Relaxed structures: SrMg2Sb2

In SrMg2Sb2, every Mg atom was replaced by Zn or Cd. Each began in the structure of SrMg2Sb2, and the atoms and the lattice relaxed within its symmetry.

SrZn2Sb2 (P-3m1), relaxed in PBE (Quantum ESPRESSO):
{"group": "P-3m1", "cell": {"a": 4.552, "c": 7.733}, "sites": [["Sb", "2d", "1/3", "2/3", 0.27], ["Sr", "1a", 0, 0, 0], ["Zn", "2d", "1/3", "2/3", 0.6346]]}

SrCd2Sb2 (P-3m1), held on the lattice of SrMg2Sb2, relaxed in PBE (Quantum ESPRESSO):
{"group": "P-3m1", "cell": {"a": 4.743, "c": 7.865}, "sites": [["Cd", "2d", "1/3", "2/3", 0.6311], ["Sb", "2d", "1/3", "2/3", 0.2484], ["Sr", "1a", 0, 0, 0]]}
